Relaxed structures: Cr2InB2

A uniaxial stress strained Cr2InB2 along [010]. Positive strain is tensile. The atoms and the rest of the lattice relaxed, so that the only stress is the imposed one.

Cr2InB2 (Cmmm), +1.5% uniaxial strain along [010], relaxed in r2SCAN:
{"group": "Cmmm", "cell": {"a": 2.916, "b": 12.634, "c": 2.928}, "sites": [["B", "4j", 0, 0.288, 0.5], ["Cr", "4i", 0, 0.1623, 0], ["In", "2c", 0, 0.5, 0.5]]}

Cr2InB2 (Cmmm), +1.5% uniaxial strain along [010], relaxed in PBEsol:
{"group": "Cmmm", "cell": {"a": 2.907, "b": 12.565, "c": 2.915}, "sites": [["B", "4j", 0, 0.2881, 0.5], ["Cr", "4i", 0, 0.1618, 0], ["In", "2c", 0, 0.5, 0.5]]}

Cr2InB2 (Cmmm), +1.5% uniaxial strain along [010], relaxed in HSE06:
{"group": "Cmmm", "cell": {"a": 2.901, "b": 12.592, "c": 2.902}, "sites": [["B", "4j", 0, 0.2891, 0.5], ["Cr", "4i", 0, 0.1629, 0], ["In", "2c", 0, 0.5, 0.5]]}

Cr2InB2 (Cmmm), +3% uniaxial strain along [010], relaxed in r2SCAN:
{"group": "Cmmm", "cell": {"a": 2.908, "b": 12.821, "c": 2.918}, "sites": [["B", "4j", 0, 0.2876, 0.5], ["Cr", "4i", 0, 0.163, 0], ["In", "2c", 0, 0.5, 0.5]]}

Cr2InB2 (Cmmm), +3% uniaxial strain along [010], relaxed in PBEsol:
{"group": "Cmmm", "cell": {"a": 2.9, "b": 12.75, "c": 2.903}, "sites": [["B", "4j", 0, 0.2877, 0.5], ["Cr", "4i", 0, 0.1624, 0], ["In", "2c", 0, 0.5, 0.5]]}

Cr2InB2 (Cmmm), +3% uniaxial strain along [010], relaxed in HSE06:
{"group": "Cmmm", "cell": {"a": 2.895, "b": 12.778, "c": 2.892}, "sites": [["B", "4j", 0, 0.2887, 0.5], ["Cr", "4i", 0, 0.1636, 0], ["In", "2c", 0, 0.5, 0.5]]}

Cr2InB2 (Cmmm), +4.5% uniaxial strain along [010], relaxed in r2SCAN (doubtful):
{"group": "Cmmm", "cell": {"a": 2.902, "b": 13.008, "c": 2.907}, "sites": [["B", "4j", 0, 0.2872, 0.5], ["Cr", "4i", 0, 0.1636, 0], ["In", "2c", 0, 0.5, 0.5]]}

Cr2InB2 (Cmmm), +4.5% uniaxial strain along [010], relaxed in PBEsol:
{"group": "Cmmm", "cell": {"a": 2.893, "b": 12.936, "c": 2.892}, "sites": [["B", "4j", 0, 0.2872, 0.5], ["Cr", "4i", 0, 0.163, 0], ["In", "2c", 0, 0.5, 0.5]]}

Cr2InB2 (Cmmm), +4.5% uniaxial strain along [010], relaxed in HSE06:
{"group": "Cmmm", "cell": {"a": 2.889, "b": 12.964, "c": 2.88}, "sites": [["B", "4j", 0, 0.2883, 0.5], ["Cr", "4i", 0, 0.1644, 0], ["In", "2c", 0, 0.5, 0.5]]}

Cr2InB2 (Cmmm), +4.5% uniaxial strain along [010], other dimensions held, relaxed in r2SCAN:
{"group": "Cmmm", "cell": {"a": 2.924, "b": 13.008, "c": 2.94}, "sites": [["B", "4j", 0, 0.287, 0.5], ["Cr", "4i", 0, 0.164, 0], ["In", "2c", 0, 0.5, 0.5]]}

Cr2InB2 (Cmmm), +4.5% uniaxial strain along [010], other dimensions held, relaxed in PBEsol:
{"group": "Cmmm", "cell": {"a": 2.915, "b": 12.936, "c": 2.927}, "sites": [["B", "4j", 0, 0.2871, 0.5], ["Cr", "4i", 0, 0.1635, 0], ["In", "2c", 0, 0.5, 0.5]]}

Cr2InB2 (Cmmm), +4.5% uniaxial strain along [010], other dimensions held, relaxed in HSE06:
{"group": "Cmmm", "cell": {"a": 2.909, "b": 12.964, "c": 2.912}, "sites": [["B", "4j", 0, 0.2882, 0.5], ["Cr", "4i", 0, 0.1647, 0], ["In", "2c", 0, 0.5, 0.5]]}
